Crystal record: GdLaRu4Si4 (Cmmm)

The starting structure is that of GdRu2Si2 (I4/mmm), with 1/2 of the Gd replaced by La in one ordered arrangement.

The geometry is from PBEsol (VASP, 500 eV cutoff) under symmetry constraints. Single-point runs followed with r2SCAN (VASP). Values from the machine-learned potential MACE-MPA-0 follow a separate relaxation.

Computing times, on virtual CPUs of a shared server
Method | k-points | One run
PBEsol (VASP) | 6×6×6 | 4.8 min on 16 CPUs
r2SCAN (VASP) | 6×6×6 | 33 min on 8 CPUs
MACE-MPA-0 | n/a | under 1 s on 1 CPU
One run is the wall time to compute the 10-atom cell from scratch, at fixed geometry with those k-points, plus any analysis of its bands, orbitals and charges, which differs between methods.

The density of states is a broadened average over interpolated bands, and can be 20% or more from the value at the Fermi level itself. PBEsol: Without U the 4f levels lie too near the Fermi level. r2SCAN: Without U the 4f levels lie too near the Fermi level. The spins were started parallel, and another order may lie lower. The k-mesh alone can make changes of about 3% in the density of states, so its trend here is hardly resolved.

The crystal is orthorhombic, Cmmm (No. 65), with a = 5.905 Å, b = 9.681 Å, c = 5.903 Å. Its sites are Si 4i (0, 0.365, 0), 4j (0, 0.134, 1/2); Ru 8m (1/4, 1/4, 0.252); La 2a (0, 0, 0); Gd 2c (0, 1/2, 1/2).

Property | PBEsol | MACE-MPA-0 | r2SCAN
Formation energy (eV/atom) | −0.902 | −0.903 | n/a
Spin moment per atom (μB) | 0.71 | n/a | 0.72
Volume per atom (Å³) | 16.87 | 17.53 | n/a
Bulk modulus (GPa) | n/a | 126 | n/a
Density of states at E_F (states/eV per atom) | 0.53 | n/a | 0.47

It has no band gap in PBEsol, and the states at the Fermi level are mainly Ru d.

At 0 K, MACE-MPA-0 finds no imaginary vibration in a supercell of 80 atoms.